Relaxed structures: Y3GaO

One point defect at a time was put into Y3GaO: Y vacancy; Ga-on-Y antisite. The perfect cell has 40 atoms. Its lattice was held, and the atoms relaxed.

Y3GaO (Pm-3m), relaxed in r2SCAN+SOC:
{"group": "Pm-3m", "cell": {"a": 4.687}, "sites": [["Ga", "1a", 0, 0, 0], ["O", "1b", 0.5, 0.5, 0.5], ["Y", "3c", 0, 0.5, 0.5]]}

A neutral Y vacancy in Y3GaO (Pm-3m), 40-atom cell, relaxed in r2SCAN:
{"group": "P4/mmm", "cell": {"a": 9.376, "c": 9.376}, "sites": [["Ga", "4j", 0.2571, 0.2571, 0], ["Ga", "4k", 0.2476, 0.2476, 0.5], ["O", "2g", 0, 0, 0.2493], ["O", "2h", 0.5, 0.5, 0.2491], ["O", "4i", 0, 0.5, 0.2503], ["Y", "1b", 0, 0, 0.5], ["Y", "1c", 0.5, 0.5, 0], ["Y", "1d", 0.5, 0.5, 0.5], ["Y", "2e", 0, 0.5, 0.5], ["Y", "2f", 0, 0.5, 0], ["Y", "8s", 0, 0.2451, 0.234], ["Y", "8t", 0.2494, 0.5, 0.2507]]}

A neutral Y vacancy in Y3GaO (Pm-3m), 40-atom cell, relaxed in PBEsol:
{"group": "P4/mmm", "cell": {"a": 9.285, "c": 9.285}, "sites": [["Ga", "4j", 0.2573, 0.2573, 0], ["Ga", "4k", 0.2475, 0.2475, 0.5], ["O", "2g", 0, 0, 0.2471], ["O", "2h", 0.5, 0.5, 0.2492], ["O", "4i", 0, 0.5, 0.2499], ["Y", "1b", 0, 0, 0.5], ["Y", "1c", 0.5, 0.5, 0], ["Y", "1d", 0.5, 0.5, 0.5], ["Y", "2e", 0, 0.5, 0.5], ["Y", "2f", 0, 0.5, 0], ["Y", "8s", 0, 0.2453, 0.2352], ["Y", "8t", 0.2494, 0.5, 0.2509]]}

A neutral Ga-on-Y antisite in Y3GaO (Pm-3m), 40-atom cell, relaxed in r2SCAN:
{"group": "P4/mmm", "cell": {"a": 9.376, "c": 9.376}, "sites": [["Ga", "1a", 0, 0, 0], ["Ga", "4j", 0.2587, 0.2587, 0], ["Ga", "4k", 0.2492, 0.2492, 0.5], ["O", "2g", 0, 0, 0.2594], ["O", "2h", 0.5, 0.5, 0.2494], ["O", "4i", 0, 0.5, 0.2498], ["Y", "1b", 0, 0, 0.5], ["Y", "1c", 0.5, 0.5, 0], ["Y", "1d", 0.5, 0.5, 0.5], ["Y", "2e", 0, 0.5, 0.5], ["Y", "2f", 0, 0.5, 0], ["Y", "8s", 0, 0.2467, 0.2317], ["Y", "8t", 0.2494, 0.5, 0.2492]]}

A neutral Ga-on-Y antisite in Y3GaO (Pm-3m), 40-atom cell, relaxed in PBEsol:
{"group": "P4/mmm", "cell": {"a": 9.285, "c": 9.285}, "sites": [["Ga", "1a", 0, 0, 0], ["Ga", "4j", 0.2572, 0.2572, 0], ["Ga", "4k", 0.249, 0.249, 0.5], ["O", "2g", 0, 0, 0.2572], ["O", "2h", 0.5, 0.5, 0.2494], ["O", "4i", 0, 0.5, 0.2495], ["Y", "1b", 0, 0, 0.5], ["Y", "1c", 0.5, 0.5, 0], ["Y", "1d", 0.5, 0.5, 0.5], ["Y", "2e", 0, 0.5, 0.5], ["Y", "2f", 0, 0.5, 0], ["Y", "8s", 0, 0.2473, 0.2351], ["Y", "8t", 0.2495, 0.5, 0.2496]]}

A neutral Ga-on-Y antisite in Y3GaO (Pm-3m), 40-atom cell, relaxed in r2SCAN+SOC:
{"group": "P4/mmm", "cell": {"a": 9.374, "c": 9.374}, "sites": [["Ga", "1a", 0, 0, 0], ["Ga", "4j", 0.2587, 0.2587, 0], ["Ga", "4k", 0.2492, 0.2492, 0.5], ["O", "2g", 0, 0, 0.2593], ["O", "2h", 0.5, 0.5, 0.2494], ["O", "4i", 0, 0.5, 0.2498], ["Y", "1b", 0, 0, 0.5], ["Y", "1c", 0.5, 0.5, 0], ["Y", "1d", 0.5, 0.5, 0.5], ["Y", "2e", 0, 0.5, 0.5], ["Y", "2f", 0, 0.5, 0], ["Y", "8s", 0, 0.2467, 0.2316], ["Y", "8t", 0.2494, 0.5, 0.2492]]}
